Monoclinic Sn3PbO8 from first principles

This crystal was modelled from PbO2 (Pnma) by replacing 75% of the Pb by Sn in an ordered pattern.

VASP relaxed the cell in r2SCAN, with PBE PAW potentials (O, Sn_d, Pb_d), a 520 eV cutoff, Gaussian smearing of 0.1 eV. That geometry also served for G0W0@r2SCAN (VASP).

Computing times, on virtual CPUs of a shared Intel Xeon server
Method | k-points | One run
r2SCAN (VASP) | 4×10×6 | not given
r2SCAN (GPAW) | 4×10×6 | 14 min on 8 CPUs
SCAN (VASP) | 4×10×6 | not given
MS0 (VASP) | 4×10×6 | not given
HSE06 (VASP) | 2×5×3 | not given
sX-LDA (VASP) | 2×5×3 | not given
G0W0@r2SCAN (VASP) | 2×5×3 | not given
evGW0@PBEsol (VASP) | 2×5×3 | not given
One run is the wall time to compute the 12-atom cell from scratch, at fixed geometry with those k-points, plus any analysis of its bands, orbitals and charges, which differs between methods.

The G0W0@r2SCAN gap is rough, as its basis and k-mesh aren't fully converged. Spin-orbit coupling is left out of the properties listed below, though the crystal holds Pb.

data_Sn3PbO8
_symmetry_space_group_name_H-M 'Pm'
_symmetry_Int_Tables_number 6
_cell_length_a 5.443
_cell_length_b 3.376
_cell_length_c 7.909
_cell_angle_alpha 90
_cell_angle_beta 90.02
_cell_angle_gamma 90
loop_
_atom_site_label
_atom_site_fract_x
_atom_site_fract_y
_atom_site_fract_z
O1 0.1255 0 0.3591
O2 0.8658 0.5 0.6377
O3 0.6241 0.5 0.1451
O4 0.3968 0 0.8587
O5 0.6079 0 0.3897
O6 0.3932 0.5 0.6005
O7 0.1043 0.5 0.1177
O8 0.8865 0 0.8962
Sn1 0.8526 0 0.167
Pb1 0.1473 0.5 0.8371
Sn2 0.3523 0.5 0.3352
Sn3 0.6437 0 0.6559

Property | r2SCAN | G0W0@r2SCAN
Band gap (eV) | 0.93 | 1.49
Volume per atom (Å³) | 12.11 | n/a
Harmonic-mean electron mass (m_e) | 0.175 | n/a
Harmonic-mean hole mass (m_e) | 1.96 | n/a

In r2SCAN the gap is indirect; the valence edge is mainly O p; the conduction edge is mainly Sn s, O s and Pb s. The self-consistent evGW0@PBEsol in the program VASP gives a band gap of 1.34 eV. Local-orbital PBEsol+D3 in the program GPAW disagrees on the band gap, giving 0.42 eV. PBEsol in the program VASP disagrees on the band gap, giving 0.45 eV.

At 0 K, the machine-learned potential MACE-MPA-0 finds no imaginary vibration in a supercell of 48 atoms. Its r2SCAN energy of mixing from PbO2 and SnO2 in the Pnma structure is +12 meV/atom.